Relaxed structures: Ba2TaO4

A uniaxial stress strained Ba2TaO4 along [001]. Positive strain is tensile. Indices refer to the conventional cell of the ordered crystal (I4/mmm). The atoms and the rest of the lattice relaxed, so that the only stress is the imposed one.

Ba2TaO4 (I4/mmm), relaxed in r2SCAN:
{"group": "I4/mmm", "cell": {"a": 4.096, "c": 13.38}, "sites": [["Ba", "4e", 0, 0, 0.3518], ["O", "4c", 0, 0.5, 0], ["O", "4e", 0, 0, 0.151], ["Ta", "2a", 0, 0, 0]]}

Ba2TaO4 (I4/mmm), relaxed in r2SCAN+rVV10:
{"group": "I4/mmm", "cell": {"a": 4.08, "c": 13.334}, "sites": [["Ba", "4e", 0, 0, 0.3513], ["O", "4c", 0, 0.5, 0], ["O", "4e", 0, 0, 0.1514], ["Ta", "2a", 0, 0, 0]]}

Ba2TaO4 (I4/mmm), relaxed in HSE06:
{"group": "I4/mmm", "cell": {"a": 4.069, "c": 13.426}, "sites": [["Ba", "4e", 0, 0, 0.3496], ["O", "4c", 0, 0.5, 0], ["O", "4e", 0, 0, 0.1501], ["Ta", "2a", 0, 0, 0]]}

Ba2TaO4 (I4/mmm), relaxed in HSE12s:
{"group": "I4/mmm", "cell": {"a": 4.056, "c": 13.395}, "sites": [["Ba", "4e", 0, 0, 0.349], ["O", "4c", 0, 0.5, 0], ["O", "4e", 0, 0, 0.1493], ["Ta", "2a", 0, 0, 0]]}

Ba2TaO4 (I4/mmm), -1.6% uniaxial strain along [001], relaxed in r2SCAN:
{"group": "I4/mmm", "cell": {"a": 4.111, "c": 13.164}, "sites": [["Ba", "4e", 0, 0, 0.352], ["O", "4c", 0, 0.5, 0], ["O", "4e", 0, 0, 0.1525], ["Ta", "2a", 0, 0, 0]]}

Ba2TaO4 (I4/mmm), -1.6% uniaxial strain along [001], relaxed in PBEsol:
{"group": "I4/mmm", "cell": {"a": 4.088, "c": 13.029}, "sites": [["Ba", "4e", 0, 0, 0.3527], ["O", "4c", 0, 0.5, 0], ["O", "4e", 0, 0, 0.1541], ["Ta", "2a", 0, 0, 0]]}

Ba2TaO4 (I4/mmm), -1.6% uniaxial strain along [001], relaxed in r2SCAN+rVV10:
{"group": "I4/mmm", "cell": {"a": 4.096, "c": 13.119}, "sites": [["Ba", "4e", 0, 0, 0.3517], ["O", "4c", 0, 0.5, 0], ["O", "4e", 0, 0, 0.1528], ["Ta", "2a", 0, 0, 0]]}

Ba2TaO4 (I4/mmm), -1.6% uniaxial strain along [001], relaxed in HSE06:
{"group": "I4/mmm", "cell": {"a": 4.092, "c": 13.209}, "sites": [["Ba", "4e", 0, 0, 0.3507], ["O", "4c", 0, 0.5, 0], ["O", "4e", 0, 0, 0.1514], ["Ta", "2a", 0, 0, 0]]}

Ba2TaO4 (I4/mmm), -1.6% uniaxial strain along [001], relaxed in HSE12s:
{"group": "I4/mmm", "cell": {"a": 4.076, "c": 13.181}, "sites": [["Ba", "4e", 0, 0, 0.35], ["O", "4c", 0, 0.5, 0], ["O", "4e", 0, 0, 0.1508], ["Ta", "2a", 0, 0, 0]]}

Ba2TaO4 (I4/mmm), -0.8% uniaxial strain along [001], relaxed in r2SCAN:
{"group": "I4/mmm", "cell": {"a": 4.104, "c": 13.271}, "sites": [["Ba", "4e", 0, 0, 0.3519], ["O", "4c", 0, 0.5, 0], ["O", "4e", 0, 0, 0.1518], ["Ta", "2a", 0, 0, 0]]}

Ba2TaO4 (I4/mmm), -0.8% uniaxial strain along [001], relaxed in PBEsol:
{"group": "I4/mmm", "cell": {"a": 4.08, "c": 13.135}, "sites": [["Ba", "4e", 0, 0, 0.3525], ["O", "4c", 0, 0.5, 0], ["O", "4e", 0, 0, 0.1534], ["Ta", "2a", 0, 0, 0]]}

Ba2TaO4 (I4/mmm), -0.8% uniaxial strain along [001], relaxed in r2SCAN+rVV10:
{"group": "I4/mmm", "cell": {"a": 4.088, "c": 13.225}, "sites": [["Ba", "4e", 0, 0, 0.3515], ["O", "4c", 0, 0.5, 0], ["O", "4e", 0, 0, 0.1521], ["Ta", "2a", 0, 0, 0]]}

Ba2TaO4 (I4/mmm), -0.8% uniaxial strain along [001], relaxed in HSE06:
{"group": "I4/mmm", "cell": {"a": 4.079, "c": 13.316}, "sites": [["Ba", "4e", 0, 0, 0.3498], ["O", "4c", 0, 0.5, 0], ["O", "4e", 0, 0, 0.1507], ["Ta", "2a", 0, 0, 0]]}

Ba2TaO4 (I4/mmm), -0.8% uniaxial strain along [001], relaxed in HSE12s:
{"group": "I4/mmm", "cell": {"a": 4.065, "c": 13.288}, "sites": [["Ba", "4e", 0, 0, 0.3493], ["O", "4c", 0, 0.5, 0], ["O", "4e", 0, 0, 0.15], ["Ta", "2a", 0, 0, 0]]}

Ba2TaO4 (I4/mmm), +0.8% uniaxial strain along [001], relaxed in r2SCAN:
{"group": "I4/mmm", "cell": {"a": 4.089, "c": 13.486}, "sites": [["Ba", "4e", 0, 0, 0.3518], ["O", "4c", 0, 0.5, 0], ["O", "4e", 0, 0, 0.1503], ["Ta", "2a", 0, 0, 0]]}

Ba2TaO4 (I4/mmm), +0.8% uniaxial strain along [001], relaxed in PBEsol:
{"group": "I4/mmm", "cell": {"a": 4.063, "c": 13.346}, "sites": [["Ba", "4e", 0, 0, 0.3518], ["O", "4c", 0, 0.5, 0], ["O", "4e", 0, 0, 0.152], ["Ta", "2a", 0, 0, 0]]}

Ba2TaO4 (I4/mmm), +0.8% uniaxial strain along [001], relaxed in r2SCAN+rVV10:
{"group": "I4/mmm", "cell": {"a": 4.073, "c": 13.439}, "sites": [["Ba", "4e", 0, 0, 0.3511], ["O", "4c", 0, 0.5, 0], ["O", "4e", 0, 0, 0.1507], ["Ta", "2a", 0, 0, 0]]}

Ba2TaO4 (I4/mmm), +0.8% uniaxial strain along [001], relaxed in HSE06:
{"group": "I4/mmm", "cell": {"a": 4.063, "c": 13.531}, "sites": [["Ba", "4e", 0, 0, 0.3495], ["O", "4c", 0, 0.5, 0], ["O", "4e", 0, 0, 0.1493], ["Ta", "2a", 0, 0, 0]]}

Ba2TaO4 (I4/mmm), +0.8% uniaxial strain along [001], relaxed in HSE12s:
{"group": "I4/mmm", "cell": {"a": 4.05, "c": 13.502}, "sites": [["Ba", "4e", 0, 0, 0.349], ["O", "4c", 0, 0.5, 0], ["O", "4e", 0, 0, 0.1486], ["Ta", "2a", 0, 0, 0]]}

Ba2TaO4 (I4/mmm), +1.6% uniaxial strain along [001], relaxed in r2SCAN:
{"group": "I4/mmm", "cell": {"a": 4.082, "c": 13.593}, "sites": [["Ba", "4e", 0, 0, 0.3517], ["O", "4c", 0, 0.5, 0], ["O", "4e", 0, 0, 0.1495], ["Ta", "2a", 0, 0, 0]]}

Ba2TaO4 (I4/mmm), +1.6% uniaxial strain along [001], relaxed in PBEsol:
{"group": "I4/mmm", "cell": {"a": 4.056, "c": 13.452}, "sites": [["Ba", "4e", 0, 0, 0.3516], ["O", "4c", 0, 0.5, 0], ["O", "4e", 0, 0, 0.1513], ["Ta", "2a", 0, 0, 0]]}

Ba2TaO4 (I4/mmm), +1.6% uniaxial strain along [001], relaxed in r2SCAN+rVV10:
{"group": "I4/mmm", "cell": {"a": 4.065, "c": 13.545}, "sites": [["Ba", "4e", 0, 0, 0.3509], ["O", "4c", 0, 0.5, 0], ["O", "4e", 0, 0, 0.15], ["Ta", "2a", 0, 0, 0]]}

Ba2TaO4 (I4/mmm), +1.6% uniaxial strain along [001], relaxed in HSE06:
{"group": "I4/mmm", "cell": {"a": 4.057, "c": 13.638}, "sites": [["Ba", "4e", 0, 0, 0.3497], ["O", "4c", 0, 0.5, 0], ["O", "4e", 0, 0, 0.1486], ["Ta", "2a", 0, 0, 0]]}

Ba2TaO4 (I4/mmm), +1.6% uniaxial strain along [001], relaxed in HSE12s:
{"group": "I4/mmm", "cell": {"a": 4.044, "c": 13.61}, "sites": [["Ba", "4e", 0, 0, 0.349], ["O", "4c", 0, 0.5, 0], ["O", "4e", 0, 0, 0.1478], ["Ta", "2a", 0, 0, 0]]}

Ba2TaO4 (I4/mmm), +1.6% uniaxial strain along [001], other dimensions held, relaxed in r2SCAN:
{"group": "I4/mmm", "cell": {"a": 4.097, "c": 13.593}, "sites": [["Ba", "4e", 0, 0, 0.3522], ["O", "4c", 0, 0.5, 0], ["O", "4e", 0, 0, 0.1494], ["Ta", "2a", 0, 0, 0]]}

Ba2TaO4 (I4/mmm), +1.6% uniaxial strain along [001], other dimensions held, relaxed in PBEsol:
{"group": "I4/mmm", "cell": {"a": 4.072, "c": 13.452}, "sites": [["Ba", "4e", 0, 0, 0.3522], ["O", "4c", 0, 0.5, 0], ["O", "4e", 0, 0, 0.1511], ["Ta", "2a", 0, 0, 0]]}

Ba2TaO4 (I4/mmm), +1.6% uniaxial strain along [001], other dimensions held, relaxed in r2SCAN+rVV10:
{"group": "I4/mmm", "cell": {"a": 4.081, "c": 13.545}, "sites": [["Ba", "4e", 0, 0, 0.3514], ["O", "4c", 0, 0.5, 0], ["O", "4e", 0, 0, 0.1498], ["Ta", "2a", 0, 0, 0]]}

Ba2TaO4 (I4/mmm), +1.6% uniaxial strain along [001], other dimensions held, relaxed in HSE06:
{"group": "I4/mmm", "cell": {"a": 4.07, "c": 13.638}, "sites": [["Ba", "4e", 0, 0, 0.3499], ["O", "4c", 0, 0.5, 0], ["O", "4e", 0, 0, 0.1484], ["Ta", "2a", 0, 0, 0]]}

Ba2TaO4 (I4/mmm), +1.6% uniaxial strain along [001], other dimensions held, relaxed in HSE12s:
{"group": "I4/mmm", "cell": {"a": 4.057, "c": 13.61}, "sites": [["Ba", "4e", 0, 0, 0.3493], ["O", "4c", 0, 0.5, 0], ["O", "4e", 0, 0, 0.1476], ["Ta", "2a", 0, 0, 0]]}
